Computed properties of YGeTeO6 (P312)

YGeTeO6 was built from LaGeTeO6 (P312) by replacing La by Y.

Structure relaxed by r2SCAN in the program VASP. Also run on that structure: RPA@r2SCAN (VASP). Relaxed separately: the machine-learned potential MACE-MPA-0 and SOGGA11 (VASP).

Computing times, on virtual CPUs of a shared Intel Xeon server
Method | k-points | One run
r2SCAN (VASP) | 7×7×7 | 5 min on 1 CPU
SOGGA11 (VASP) | 7×7×7 | 2.1 min on 2 CPUs
r2SCAN+rVV10 (VASP) | 7×7×7 | 5.6 min on 1 CPU
RPA@r2SCAN (VASP) | n/a | 82 min on 16 CPUs
MACE-MPA-0 | n/a | under 1 s on 1 CPU
One run is the wall time to compute the 9-atom cell from scratch, at fixed geometry with those k-points, plus any analysis of its bands, orbitals and charges, which differs between methods. The RPA's time for a cell covers about twenty starts of its program, on the primitive cell and several k-meshes, which count as one run.

A machine-learned potential finds that this structure, once disturbed, distorts and gains at least 36 meV per atom. The RPA's numerical error is about 5 meV per atom in a crystal with a clear gap and 15 in one without, or at times three times that, so it doesn't resolve smaller differences. SOGGA11 is a GGA of the Minnesota family, which keeps the gradient expansion to second order and was otherwise fitted to molecules. The density of states is a broadened average over interpolated bands, and can be 20% or more from the value at the Fermi level itself. A review of the runs doubts the density of states, as the average over energy may be far from the value at the Fermi level itself, and can even change the other way.

Trigonal, P312 (No. 149), with a = 5.175 Å, c = 4.868 Å
O 6l (0.0205, 0.6495, 0.279)
Ge 1d (1/3, 2/3, 1/2)
Te 1f (2/3, 1/3, 1/2)
Y 1a (0, 0, 0)

At 0 K, MACE-MPA-0 finds it unstable, with imaginary vibration in a supercell of 72 atoms (down to 166i cm⁻¹).

Property | Method and value
Formation energy (eV/atom) | r2SCAN gives −2.080, RPA@r2SCAN gives −2.033, MACE-MPA-0 gives −2.058, SOGGA11 gives −1.574
Volume per atom (Å³) | r2SCAN gives 12.54, MACE-MPA-0 gives 13.01, SOGGA11 gives 12.98
Bulk modulus (GPa) | MACE-MPA-0 gives 130
Density of states at E_F (states/eV per atom) | r2SCAN gives 0.48, SOGGA11 gives 0.55

It has no band gap in r2SCAN, and the states at the Fermi level are mainly O p and Te s. The hybrid HSE06 in the program VASP has no result, as it failed a test of convergence. The hybrid N12-SX in the program VASP has no result, as it failed a test of convergence.